Relaxed structures: GeSe2

In GeSe2, every Ge atom was replaced by Zr, Sn or Hf. Each began in the structure of GeSe2, and the atoms and the lattice relaxed within its symmetry.

GeSe2 (I-42d), relaxed in SCAN+rVV10 (VASP):
{"group": "I-42d", "cell": {"a": 5.74, "c": 9.76}, "sites": [["Ge", "4a", 0, 0, 0], ["Se", "8d", 0.249, 0.75, 0.625]]}

ZrSe2 (I-42d), relaxed in r2SCAN (our DFT code):
{"group": "I-42d", "cell": {"a": 6.051, "c": 11.167}, "sites": [["Se", "8d", 0.2455, 0.75, 0.125], ["Zr", "4a", 0, 0, 0]]}

ZrSe2 (I-42d), relaxed in PBEsol (our DFT code):
{"group": "I-42d", "cell": {"a": 5.838, "c": 11.021}, "sites": [["Se", "8d", 0.2375, 0.75, 0.625], ["Zr", "4a", 0, 0, 0]]}

ZrSe2 (I-42d), relaxed in LDA (VASP):
{"group": "I-42d", "cell": {"a": 5.648, "c": 11.055}, "sites": [["Se", "8d", 0.2246, 0.75, 0.625], ["Zr", "4a", 0, 0, 0]]}

ZrSe2 (I-42d), relaxed in SCAN+rVV10 (VASP):
{"group": "I-42d", "cell": {"a": 5.846, "c": 11.256}, "sites": [["Se", "8d", 0.2401, 0.75, 0.625], ["Zr", "4a", 0, 0, 0]]}

SnSe2 (I-42d), relaxed in SCAN+rVV10 (VASP) (doubtful: it relaxed to a cell whose proportions differ from the given one's by over 8%):
{"group": "I-42d", "cell": {"a": 5.783, "c": 10.889}, "sites": [["Se", "8d", 0.2234, 0.75, 0.625], ["Sn", "4a", 0, 0, 0]]}

HfSe2 (I-42d), relaxed in r2SCAN (our DFT code):
{"group": "I-42d", "cell": {"a": 6.053, "c": 10.987}, "sites": [["Hf", "4a", 0, 0, 0], ["Se", "8d", 0.2422, 0.75, 0.125]]}

HfSe2 (I-42d), relaxed in PBEsol (our DFT code):
{"group": "I-42d", "cell": {"a": 5.873, "c": 10.835}, "sites": [["Hf", "4a", 0, 0, 0], ["Se", "8d", 0.2423, 0.75, 0.625]]}

HfSe2 (I-42d), relaxed in LDA (VASP):
{"group": "I-42d", "cell": {"a": 5.666, "c": 10.877}, "sites": [["Hf", "4a", 0, 0, 0], ["Se", "8d", 0.2299, 0.75, 0.625]]}

HfSe2 (I-42d), relaxed in SCAN+rVV10 (VASP):
{"group": "I-42d", "cell": {"a": 5.842, "c": 10.978}, "sites": [["Hf", "4a", 0, 0, 0], ["Se", "8d", 0.2445, 0.75, 0.625]]}

SnSe2 (I-42d), held on the lattice of GeSe2, relaxed in r2SCAN (our DFT code):
{"group": "I-42d", "cell": {"a": 5.957, "c": 9.534}, "sites": [["Se", "8d", 0.2229, 0.75, 0.625], ["Sn", "4a", 0, 0, 0]]}

SnSe2 (I-42d), held on the lattice of GeSe2, relaxed in PBEsol (our DFT code):
{"group": "I-42d", "cell": {"a": 5.788, "c": 9.609}, "sites": [["Se", "8d", 0.2077, 0.75, 0.625], ["Sn", "4a", 0, 0, 0]]}

SnSe2 (I-42d), held on the lattice of GeSe2, relaxed in LDA (VASP) (doubtful: it relaxed to a cell whose proportions differ from the given one's by over 8%):
{"group": "I-42d", "cell": {"a": 5.526, "c": 9.9}, "sites": [["Se", "8d", 0.1923, 0.75, 0.625], ["Sn", "4a", 0, 0, 0]]}

SnSe2 (I-42d), held on the lattice of GeSe2, relaxed in SCAN+rVV10 (VASP):
{"group": "I-42d", "cell": {"a": 5.741, "c": 9.761}, "sites": [["Se", "8d", 0.2082, 0.75, 0.625], ["Sn", "4a", 0, 0, 0]]}
